Orthorhombic Ir5Co3Al8 from first principles

This crystal was modelled from Ru5Co3Al8 (Pmmm; itself made from RuAl by substitution) by replacing Ru by Ir.

VASP relaxed the cell in PBEsol, with PBE PAW potentials (Al, Co, Ir), a 450 eV cutoff, Gaussian smearing of 0.1 eV. A copy was also relaxed with the machine-learned potential SevenNet-l3i5.

Computing times, on virtual CPUs of a shared server
Method | k-points | One run
PBEsol (VASP) | 10×5×3 | 2.6 min on 8 CPUs
SevenNet-l3i5 | n/a | 1.2 s on 1 CPU
One run is the wall time to compute the 16-atom cell from scratch, at fixed geometry with those k-points, plus any analysis of its bands, orbitals and charges, which differs between methods.

The density of states is a broadened average over interpolated bands, and can be 20% or more from the value at the Fermi level itself. Bulk Ir5Co3Al8 was computed with parallel spins. At its relaxed geometry under PBEsol, one antiparallel start ends within 15 meV per magnetic atom, so the true order is left open.

{"space_group": "Pmmm (No. 47)", "abc_angstrom": [2.939, 5.876, 11.701], "angles": [90, 90, 90], "sites": [["Al", "4u", 0, 0.2513, 0.3848], ["Al", "4u", 0, 0.2409, 0.1229], ["Co", "1h", 0.5, 0.5, 0.5], ["Co", "1d", 0.5, 0, 0.5], ["Co", "1b", 0.5, 0, 0], ["Ir", "2t", 0.5, 0.5, 0.2532], ["Ir", "2s", 0.5, 0, 0.2545], ["Ir", "1f", 0.5, 0.5, 0]]}

At 0 K, SevenNet-l3i5 finds no imaginary vibration in a supercell of 32 atoms.

Property | PBEsol | SevenNet-l3i5
Formation energy (eV/atom) | −0.830 | −0.849
Spin moment per atom (μB) | 0.05 | n/a
Volume per atom (Å³) | 12.63 | 12.88
Bulk modulus (GPa) | n/a | 215
Density of states within 0.4 eV of E_F (states/eV per atom) | 0.27 | n/a

It has no band gap in PBEsol, and the states at the Fermi level are mainly Co d and Ir d.